Relaxed structures: Tl6Sb5Bi

A uniaxial stress strained Tl6Sb5Bi along [100]. Positive strain is tensile. Indices refer to the conventional cell of the ordered crystal (P-4m2). On the cubic axes of the simpler crystal in which Sb and Bi aren't told apart, [100] is of the type <110>. The atoms and the rest of the lattice relaxed, so that the only stress is the imposed one.

Tl6Sb5Bi (P-4m2), -1% uniaxial strain along [100], relaxed in PBE:
{"group": "Pmm2", "cell": {"a": 4.785, "b": 4.84, "c": 20.585}, "sites": [["Bi", "1a", 0, 0, 0.9995], ["Sb", "1a", 0, 0, 0.3349], ["Sb", "1a", 0, 0, 0.6643], ["Sb", "1d", 0.5, 0.5, 0.1699], ["Sb", "1d", 0.5, 0.5, 0.4997], ["Sb", "1d", 0.5, 0.5, 0.8293], ["Tl", "1b", 0, 0.5, 0.2535], ["Tl", "1b", 0, 0.5, 0.5826], ["Tl", "1b", 0, 0.5, 0.9126], ["Tl", "1c", 0.5, 0, 0.0883], ["Tl", "1c", 0.5, 0, 0.4181], ["Tl", "1c", 0.5, 0, 0.7473]]}

Tl6Sb5Bi (P-4m2), -2% uniaxial strain along [100], relaxed in PBE:
{"group": "Pmm2", "cell": {"a": 4.737, "b": 4.847, "c": 20.697}, "sites": [["Bi", "1a", 0, 0, 0.999], ["Sb", "1a", 0, 0, 0.3346], ["Sb", "1a", 0, 0, 0.6639], ["Sb", "1d", 0.5, 0.5, 0.1696], ["Sb", "1d", 0.5, 0.5, 0.4993], ["Sb", "1d", 0.5, 0.5, 0.8288], ["Tl", "1b", 0, 0.5, 0.254], ["Tl", "1b", 0, 0.5, 0.583], ["Tl", "1b", 0, 0.5, 0.9129], ["Tl", "1c", 0.5, 0, 0.0887], ["Tl", "1c", 0.5, 0, 0.4185], ["Tl", "1c", 0.5, 0, 0.7476]]}

Tl6Sb5Bi (P-4m2), -3% uniaxial strain along [100], relaxed in PBE:
{"group": "Pmm2", "cell": {"a": 4.688, "b": 4.853, "c": 20.816}, "sites": [["Bi", "1a", 0, 0, 0.9985], ["Sb", "1a", 0, 0, 0.3342], ["Sb", "1a", 0, 0, 0.6635], ["Sb", "1d", 0.5, 0.5, 0.1692], ["Sb", "1d", 0.5, 0.5, 0.499], ["Sb", "1d", 0.5, 0.5, 0.8284], ["Tl", "1b", 0, 0.5, 0.2544], ["Tl", "1b", 0, 0.5, 0.5834], ["Tl", "1b", 0, 0.5, 0.9132], ["Tl", "1c", 0.5, 0, 0.0892], ["Tl", "1c", 0.5, 0, 0.4189], ["Tl", "1c", 0.5, 0, 0.748]]}

Tl6Sb5Bi (P-4m2), -3% uniaxial strain along [100], other dimensions held, relaxed in PBE:
{"group": "Pmm2", "cell": {"a": 4.688, "b": 4.833, "c": 20.474}, "sites": [["Bi", "1a", 0, 0, 0.9987], ["Sb", "1a", 0, 0, 0.3343], ["Sb", "1a", 0, 0, 0.6637], ["Sb", "1d", 0.5, 0.5, 0.1692], ["Sb", "1d", 0.5, 0.5, 0.4991], ["Sb", "1d", 0.5, 0.5, 0.8286], ["Tl", "1b", 0, 0.5, 0.2542], ["Tl", "1b", 0, 0.5, 0.5833], ["Tl", "1b", 0, 0.5, 0.9132], ["Tl", "1c", 0.5, 0, 0.089], ["Tl", "1c", 0.5, 0, 0.4188], ["Tl", "1c", 0.5, 0, 0.748]]}
